Relaxed structures: HfFe2

Hydrostatic pressure was applied to HfFe2. The atoms and the lattice relaxed at each pressure.

HfFe2 (P63/mmc), at 5 GPa, spin-polarized, relaxed in PBE (VASP):
{"group": "P6_3/mmc", "cell": {"a": 4.889, "c": 7.948}, "sites": [["Fe", "2a", 0, 0, 0], ["Fe", "6h", 0.1683, 0.3365, 0.75], ["Hf", "4f", "1/3", "2/3", 0.0623]]}

HfFe2 (P63/mmc), at 10 GPa, spin-polarized, relaxed in PBE (VASP):
{"group": "P6_3/mmc", "cell": {"a": 4.842, "c": 7.889}, "sites": [["Fe", "2a", 0, 0, 0], ["Fe", "6h", 0.1681, 0.3363, 0.75], ["Hf", "4f", "1/3", "2/3", 0.0626]]}

HfFe2 (P63/mmc), at 15 GPa, spin-polarized, relaxed in PBE (VASP):
{"group": "P6_3/mmc", "cell": {"a": 4.8, "c": 7.838}, "sites": [["Fe", "2a", 0, 0, 0], ["Fe", "6h", 0.1681, 0.3362, 0.75], ["Hf", "4f", "1/3", "2/3", 0.0628]]}
